Computed properties of Y2Ag2TeSSe2 (Cm)

Y2Ag2TeSSe2 was built from YAgSSe (Cmm2) by replacing 50% of the S by Te in an ordered pattern.

The geometry is from r2SCAN (our DFT code, 500 eV cutoff) under symmetry constraints. Single-point runs followed with the hybrid HSE06 (our DFT code). Values from PBEsol (our DFT code) follow a separate relaxation.

Computing times, on virtual CPUs of a shared AMD EPYC server
Method | k-points | One run
r2SCAN (our DFT code) | 4×4×6 | 76 s on 1 CPU
PBEsol (our DFT code) | 4×4×6 | 47 s on 1 CPU
TASK (VASP) | 4×4×6 | not given
r2SCAN+SOC (our DFT code) | 4×4×6 | 84 s on 2 CPUs
HSE06 (our DFT code) | 2×2×3 | 60 s on 1 CPU
CAM-B3LYP (our DFT code) | 2×2×3 | 99 s on 1 CPU
One run is the wall time to compute the 8-atom cell from scratch, at fixed geometry with those k-points, plus any analysis of its bands, orbitals and charges, which differs between methods.

Spin-orbit coupling is left out of the properties listed below, though the crystal holds Te. The formation energy's elemental references include the S8 molecule.

data_Y2Ag2TeSSe2
_symmetry_space_group_name_H-M 'Cm'
_symmetry_Int_Tables_number 8
_cell_length_a 9.748
_cell_length_b 9.565
_cell_length_c 4.322
_cell_angle_alpha 90
_cell_angle_beta 91.61
_cell_angle_gamma 90
loop_
_atom_site_label
_atom_site_fract_x
_atom_site_fract_y
_atom_site_fract_z
Te1 0.2995 0 0.7346
S1 0.703 0 0.7751
Se1 0.4987 0.2995 0.3
Y1 0.9857 0 0.8076
Y2 0.5248 0 0.2537
Ag1 0.2448 0.2502 0.0342

Property | r2SCAN | HSE06 | PBEsol
Band gap (eV) | 1.16 | 1.59 | 0.75
Formation energy (eV/atom) | −1.382 | n/a | −1.178
Volume per atom (Å³) | 25.18 | n/a | 23.99
Bulk modulus (GPa) | n/a | n/a | 59

In r2SCAN the gap is direct; the valence edge is mainly Te p and Se p; the conduction edge is mainly Y d and Ag s. CAM-B3LYP typically makes a semiconductor's gap 2.5 eV too wide. The hybrid CAM-B3LYP in our DFT code disagrees on the band gap, giving 4.22 eV.

At 0 K, r2SCAN finds no imaginary vibration at the zone centre. Its r2SCAN energy of mixing from YAgSSe and YAgTeSe in the Cmm2 structure is +7 meV/atom.